PtAgCu2 (Cmmm)

The starting structure is a calculated one from the Alexandria database (agm003167219).

How was it computed?
Structure relaxed by r2SCAN in our DFT code. Relaxed separately: the hybrid HSE06 (our DFT code).

Computing times, on virtual CPUs of a shared Intel Xeon server
Method | k-points | One run
r2SCAN (our DFT code) | 9×9×13 | 86 s on 1 CPU
r2SCAN (VASP) | 9×9×13 | not given
r2SCAN (our DFT code, second run) | 9×9×13 | 46 s on 1 CPU
OFR2 (VASP) | 9×9×13 | not given
HSE06 (our DFT code) | 7×7×11 | 56 s on 4 CPUs
HISS (our DFT code) | 7×7×11 | 53 s on 4 CPUs
One run is the wall time to compute the 4-atom cell from scratch, at fixed geometry with those k-points, plus any analysis of its bands, orbitals and charges, which differs between methods.

The plasma energy is the unscreened one, from the bands' slopes on the Fermi surface, which was sampled on a fine grid of its own, and not on the k-mesh. It is not the plasmon's energy, which is shifted by transitions between bands. Among metals that have been measured, Drude fits to optical data mostly come within 10% of such values for simple and noble metals. They are up to about 40% lower for transition metals and their compounds, and lower still for strongly correlated ones. The mean over directions is a root mean square. Spin-orbit coupling can matter with Pt: in tests on metals with 5d elements, it lowered the plasma energy by 5% typically and 17% at most. The product ρλ of resistivity and mean free path follows from the Fermi surface alone, which was sampled on a fine grid of its own, and not on the k-mesh. It assumes one mean free path λ for all electrons, and gives neither ρ nor λ by itself. The smaller it is, the less resistivity a thin film's or wire's surfaces add. As a guide to real films it is rough: among metals that have been measured, fits to resistivity against thickness match it for some, and are larger for most, at times tenfold. The mean over directions is a harmonic one. Spin-orbit coupling can matter with Pt: in tests on W and Pt, it raised ρλ by 10 to 25%. HSE06 tends to make a metal's bands too wide and its moments too large, so a GGA is often nearer to measurement.

What does the calculation predict?
Property | Method and value
Formation energy (eV/atom) | r2SCAN gives −0.083, HSE06 gives −0.117
Volume per atom (Å³) | r2SCAN gives 13.79, HSE06 gives 14.06
Drude plasma energy (mean over directions), in eV | r2SCAN gives 6.43
Resistivity times mean free path, ρλ (mean over directions), in 10⁻¹⁶ Ω m² | r2SCAN gives 10.91

It has no band gap in r2SCAN. It has none in HSE06 or HISS either.

What is known of its stability?
At 0 K, PBEsol in our DFT code finds an imaginary vibration in a supercell of 180 atoms, which may only come from too few k-points, though HSE06 finds no imaginary vibration at the zone centre.

Where are the atoms?
data_PtAgCu2
_symmetry_space_group_name_H-M 'Cmmm'
_symmetry_Int_Tables_number 65
_cell_length_a 5.666
_cell_length_b 6.872
_cell_length_c 2.833
_cell_angle_alpha 90
_cell_angle_beta 90
_cell_angle_gamma 90
loop_
_atom_site_label
_atom_site_fract_x
_atom_site_fract_y
_atom_site_fract_z
Cu1 0.25 0.25 0.5
Ag1 0 0.5 0
Pt1 0 0 0